Rb2InFeO4 (P21/m)

The starting structure is that of Rb2NaMnO4 (P21/m), with Mn replaced by Fe, and Na replaced by In.

VASP relaxed the atoms and the lattice in PBE+U, with PBE PAW potentials (O, Fe_pv, Rb_sv, In_d), a 520 eV cutoff, Gaussian smearing of 0.05 eV, U = 5.3 eV on Fe d and 4×4×3 k-points along the computed cell's own vectors. r2SCAN was run once at that geometry, with no U, from the same starting spins. The spins are collinear and spin–orbit coupling is left out, so no moment has an orbital part. An atom's moment is the part within a sphere round it, so the atoms' moments needn't add up to the cell's. In a test, such moments on V to Ni lay typically 0.2 to 0.4 μB from measured ordered moments. In a test, a search of spin orders like the one below ended with antiparallel spins for three in four known antiferromagnets, and with parallel ones for seven in eight ferromagnets.

Computing times, on virtual CPUs of a shared Intel Xeon server
Method | k-points | Work | Runs | Total CPU time
PBE+U (VASP) | 4×4×3 | 1 cell of 16 atoms, relaxed | 8 | 1.8 h
r2SCAN (VASP) | 4×4×3 | 1 cell of 16 atoms, fixed geometry | 1 | 53 min
A total includes any relaxation, mostly from another method's geometry, and further runs for band edges, spin states, other properties or references, whose cells and meshes can differ.

The PBE+U formation energy is against the pure elements, each relaxed by the same method but with no U on Fe. It includes the fitted corrections of Wang et al. (2021) that the Materials Project uses: −0.687 eV for each O and −2.256 eV for each Fe. In a test on known compounds, such values lay typically 0.05 eV per atom from measured enthalpies, and over 0.18 in one case of ten. It doesn't show whether the crystal is stable against other compounds.

The crystal is monoclinic (P21/m). Its 16-atom cell in extended XYZ format, in Å:
16
Lattice="6.0145 0 0.0404 0 5.9856 0 -0.3232 0 8.3007" pbc="T T T"
O 3.693 3.064 1.25
O 1.998 0.071 7.091
O 1.998 2.922 7.091
O 3.693 5.914 1.25
O 4.621 4.489 3.866
O 0.556 4.489 1.39
O 1.071 1.496 4.475
O 5.135 1.496 6.952
Fe 0.91 1.496 6.273
Fe 4.781 4.489 2.068
Rb 4.873 4.489 6.59
Rb 0.819 1.496 1.751
Rb 4.046 1.496 4.124
Rb 1.645 4.489 4.217
In 2.285 4.489 0.265
In 3.406 1.496 8.077

Spin moments in μB, in the same order of atoms:
PBE+U: −0.07 0.07 0.07 −0.07 −0.25 −0.11 0.25 0.11 4.15 −4.15 0.00 0.00 0.00 0.00 0.00 0.00
r2SCAN: −0.10 0.10 0.10 −0.10 −0.32 −0.14 0.32 0.14 3.93 −3.93 0.00 0.00 0.00 0.00 0.00 0.00

Property | Method and value
Net spin moment of the 16-atom cell | PBE+U gives 0.00 μB, r2SCAN gives 0.00 μB
Formation energy | PBE+U gives −1.759 eV/atom
Volume | PBE+U gives 18.68 Å³ per atom

In PBE+U the state given has antiparallel spins that cancel, and a gap at the computed k-points. Its spins started with sizes of 5 μB on Fe. The crystal was first relaxed from a start with parallel spins, and one other pattern of signs was then tried at that geometry. That lay 16 meV per atom of Fe below the first state, so it was relaxed in its turn and is the one given. The first had parallel spins, with a net moment of 10.00 μB for this cell. An order that wasn't tried may lie lower. The relaxation kept the symmetry of the atoms and their starting spins. Any distortions of under 0.02 Å were then averaged out.